Relaxed structures: HgZn2SSe2

In HgZn2SSe2, a fraction x of the S atoms was replaced by Te. Every composition used one cell of 12 atoms with 2 of these sites, and the atoms and the lattice relaxed.

HgZn2SSe2 (Imm2), relaxed in r2SCAN+D4+SOC:
{"group": "Imm2", "cell": {"a": 4.005, "b": 4.04, "c": 17.316}, "sites": [["Hg", "2b", 0, 0.5, 0.994], ["S", "2a", 0, 0, 0.9047], ["Se", "2a", 0, 0, 0.2532], ["Se", "2a", 0, 0, 0.5927], ["Zn", "2b", 0, 0.5, 0.3334], ["Zn", "2b", 0, 0.5, 0.672]]}

HgZn2SSe2 (Imm2), relaxed in HISS:
{"group": "Imm2", "cell": {"a": 4.023, "b": 4.052, "c": 17.306}, "sites": [["Hg", "2a", 0, 0, 0.9943], ["S", "2b", 0, 0.5, 0.9057], ["Se", "2b", 0, 0.5, 0.253], ["Se", "2b", 0, 0.5, 0.5918], ["Zn", "2a", 0, 0, 0.3336], ["Zn", "2a", 0, 0, 0.6717]]}

Hg2Zn4TeSSe4 (C2), relaxed in PBEsol:
{"group": "C2", "cell": {"a": 5.794, "b": 17.619, "c": 5.793, "beta": 90.22}, "sites": [["Hg", "4c", 0.2421, 0.2513, 0.2346], ["S", "2a", 0, 0.155, 0], ["Se", "2a", 0, 0.4983, 0], ["Se", "2a", 0, 0.8476, 0], ["Se", "2b", 0, 0.0002, 0.5], ["Se", "2b", 0, 0.3435, 0.5], ["Te", "2b", 0, 0.6543, 0.5], ["Zn", "4c", 0.2295, 0.0772, 0.7725], ["Zn", "4c", 0.2479, 0.4221, 0.742]]}

Hg2Zn4TeSSe4 (C2), relaxed in r2SCAN:
{"group": "C2", "cell": {"a": 5.827, "b": 17.787, "c": 5.826, "beta": 90.22}, "sites": [["Hg", "4c", 0.2424, 0.7514, 0.735], ["S", "2b", 0, 0.6541, 0.5], ["Se", "2a", 0, 0.5001, 0], ["Se", "2a", 0, 0.8442, 0], ["Se", "2b", 0, 0.3479, 0.5], ["Se", "2b", 0, 0.9983, 0.5], ["Te", "2a", 0, 0.1545, 0], ["Zn", "4c", 0.2297, 0.5769, 0.2722], ["Zn", "4c", 0.248, 0.9222, 0.2423]]}

Hg2Zn4TeSSe4 (C2), relaxed in r2SCAN+D4+SOC:
{"group": "C2", "cell": {"a": 5.801, "b": 17.671, "c": 5.8, "beta": 90.2}, "sites": [["Hg", "4c", 0.242, 0.7514, 0.7343], ["S", "2b", 0, 0.6547, 0.5], ["Se", "2a", 0, 0.5001, 0], ["Se", "2a", 0, 0.8436, 0], ["Se", "2b", 0, 0.3475, 0.5], ["Se", "2b", 0, 0.9982, 0.5], ["Te", "2a", 0, 0.1549, 0], ["Zn", "4c", 0.2299, 0.5771, 0.2721], ["Zn", "4c", 0.248, 0.922, 0.2421]]}

Hg2Zn4TeSSe4 (C2), relaxed in HISS:
{"group": "C2", "cell": {"a": 5.824, "b": 17.651, "c": 5.823, "beta": 90.17}, "sites": [["Hg", "4c", 0.2417, 0.7514, 0.7357], ["S", "2b", 0, 0.6558, 0.5], ["Se", "2a", 0, 0.5001, 0], ["Se", "2a", 0, 0.843, 0], ["Se", "2b", 0, 0.3463, 0.5], ["Se", "2b", 0, 0.9983, 0.5], ["Te", "2a", 0, 0.1556, 0], ["Zn", "4c", 0.2301, 0.5774, 0.2718], ["Zn", "4c", 0.2483, 0.9217, 0.2427]]}

HgZn2TeSe2 (Imm2), relaxed in HSE06:
{"group": "Imm2", "cell": {"a": 4.223, "b": 4.249, "c": 18.042}, "sites": [["Hg", "2a", 0, 0, 0.992], ["Se", "2b", 0, 0.5, 0.2545], ["Se", "2b", 0, 0.5, 0.9024], ["Te", "2b", 0, 0.5, 0.593], ["Zn", "2a", 0, 0, 0.3287], ["Zn", "2a", 0, 0, 0.6793]]}

HgZn2TeSe2 (Imm2), relaxed in PBEsol:
{"group": "Imm2", "cell": {"a": 4.173, "b": 4.203, "c": 17.876}, "sites": [["Hg", "2b", 0, 0.5, 0.9918], ["Se", "2a", 0, 0, 0.2546], ["Se", "2a", 0, 0, 0.9016], ["Te", "2a", 0, 0, 0.594], ["Zn", "2b", 0, 0.5, 0.3283], ["Zn", "2b", 0, 0.5, 0.6796]]}

HgZn2TeSe2 (Imm2), relaxed in r2SCAN:
{"group": "Imm2", "cell": {"a": 4.2, "b": 4.231, "c": 18.022}, "sites": [["Hg", "2b", 0, 0.5, 0.9919], ["Se", "2a", 0, 0, 0.2547], ["Se", "2a", 0, 0, 0.9012], ["Te", "2a", 0, 0, 0.5942], ["Zn", "2b", 0, 0.5, 0.3283], ["Zn", "2b", 0, 0.5, 0.6798]]}

HgZn2TeSe2 (Imm2), relaxed in r2SCAN+D4+SOC:
{"group": "Imm2", "cell": {"a": 4.182, "b": 4.211, "c": 17.906}, "sites": [["Hg", "2a", 0, 0, 0.9918], ["Se", "2b", 0, 0.5, 0.2547], ["Se", "2b", 0, 0.5, 0.9016], ["Te", "2b", 0, 0.5, 0.5937], ["Zn", "2a", 0, 0, 0.3285], ["Zn", "2a", 0, 0, 0.6797]]}

HgZn2TeSe2 (Imm2), relaxed in HISS:
{"group": "Imm2", "cell": {"a": 4.197, "b": 4.221, "c": 17.915}, "sites": [["Hg", "2b", 0, 0.5, 0.992], ["Se", "2a", 0, 0, 0.2545], ["Se", "2a", 0, 0, 0.9025], ["Te", "2a", 0, 0, 0.5929], ["Zn", "2b", 0, 0.5, 0.3288], ["Zn", "2b", 0, 0.5, 0.6793]]}
